Relaxed structures: In2AlN3

In In2AlN3, one Al atom in 4 was replaced by Ge, Cd or Pb. All runs used one cell of 24 atoms, in which the atoms and the lattice relaxed.

Ge substituting for Al in In2AlN3 (P3m1), 1 in 4, relaxed in PBEsol (VASP):
{"group": "P3m1", "cell": {"a": 6.78, "c": 8.413}, "sites": [["Al", "3d", 0.5024, 0.0049, 0.0048], ["Ge", "1a", 0, 0, 0.0024], ["In", "1b", "1/3", "2/3", 0.3242], ["In", "1c", "2/3", "1/3", 0.6778], ["In", "3d", 0.1667, 0.3334, 0.6755], ["In", "3d", 0.3362, 0.1681, 0.3257], ["N", "1a", 0, 0, 0.2241], ["N", "1b", "1/3", "2/3", 0.5793], ["N", "1c", "2/3", "1/3", 0.9402], ["N", "3d", 0.0001, 0.5, 0.2255], ["N", "3d", 0.1666, 0.3331, 0.9395], ["N", "3d", 0.3334, 0.1667, 0.5796]]}

Cd substituting for Al in In2AlN3 (P3m1), 1 in 4, spin-polarized, relaxed in PBEsol (VASP):
{"group": "P3m1", "cell": {"a": 6.84, "c": 8.404}, "sites": [["Al", "3d", 0.004, 0.502, 0.0006], ["Cd", "1a", 0, 0, 0.9963], ["In", "1b", "1/3", "2/3", 0.3156], ["In", "1c", "2/3", "1/3", 0.6851], ["In", "3d", 0.1689, 0.3379, 0.6757], ["In", "3d", 0.3387, 0.1693, 0.328], ["N", "1a", 0, 0, 0.2583], ["N", "1b", "1/3", "2/3", 0.569], ["N", "1c", "2/3", "1/3", 0.9422], ["N", "3d", 0.1854, 0.3708, 0.9304], ["N", "3d", 0.3364, 0.1682, 0.5846], ["N", "3d", 0.5012, 0.0023, 0.2253]]}

Pb substituting for Al in In2AlN3 (P3m1), 1 in 4, relaxed in PBEsol (VASP):
{"group": "P3m1", "cell": {"a": 6.886, "c": 8.423}, "sites": [["Al", "3d", 0.002, 0.501, 0.0028], ["In", "1b", "1/3", "2/3", 0.3146], ["In", "1c", "2/3", "1/3", 0.6839], ["In", "3d", 0.1698, 0.3397, 0.6702], ["In", "3d", 0.3417, 0.1708, 0.3305], ["N", "1a", 0, 0, 0.2574], ["N", "1b", "1/3", "2/3", 0.5681], ["N", "1c", "2/3", "1/3", 0.9429], ["N", "3d", 0.1877, 0.3754, 0.9303], ["N", "3d", 0.3361, 0.168, 0.5861], ["N", "3d", 0.5013, 0.0026, 0.2258], ["Pb", "1a", 0, 0, 0.9959]]}
